Crystal record: Cu2NiSn (Pm)

The starting structure is that of Cu3Sn (Pmmn), with 1/3 of the Cu replaced by Ni in one ordered arrangement.

How was it computed?
We optimised the atoms and lattice with plane-wave PBEsol in VASP, keeping the symmetry. For comparison we relaxed it with the machine-learned potential MACE-MPA-0.

Computing times, on virtual CPUs of a shared server
Method | k-points | One run
PBEsol (VASP) | 8×8×7 | 4.2 min on 4 CPUs
r2SCAN (VASP) | 8×8×7 | 4.9 min on 8 CPUs
MACE-MPA-0 | n/a | under 1 s on 1 CPU
One run is the wall time to compute the 8-atom cell from scratch, at fixed geometry with those k-points, plus any analysis of its bands, orbitals and charges, which differs between methods.

The properties listed below are for a state with no moment on Ni. The density of states is a broadened average over interpolated bands, and can be 20% or more from the value at the Fermi level itself. The k-mesh alone can make changes of about 3% in the density of states, so its trend here is hardly resolved.

What does the calculation predict?
Method | Formation energy (eV/atom) | Volume per atom (Å³) | Bulk modulus (GPa) | Density of states at E_F (states/eV per atom)
PBEsol | −0.089 | 13.29 | n/a | 0.44
MACE-MPA-0 | −0.058 | 13.84 | 126 | n/a

It has no band gap in PBEsol.

What has been measured?
A sample of this composition has been made, with a cell that fits Fm-3m (Schmetterer et al., 2014).

What is known of its stability?
At 0 K, MACE-MPA-0 finds no imaginary vibration in a supercell of 64 atoms.

Where are the atoms?
The crystal is monoclinic (Pm). Its primitive cell in POSCAR format:
Cu2NiSn
1.0
4.6739 0 0.0003
0 4.2711 0
-0.0483 0 5.3242
Ni Cu Sn
2 4 2
Direct
0.6772 0.5 0.9917
0.841 0 0.2505
0.1523 0.5 0.2447
0.8479 0 0.7559
0.1589 0.5 0.7525
0.3066 0 0.504
0.6659 0.5 0.4911
0.3501 0 0.0097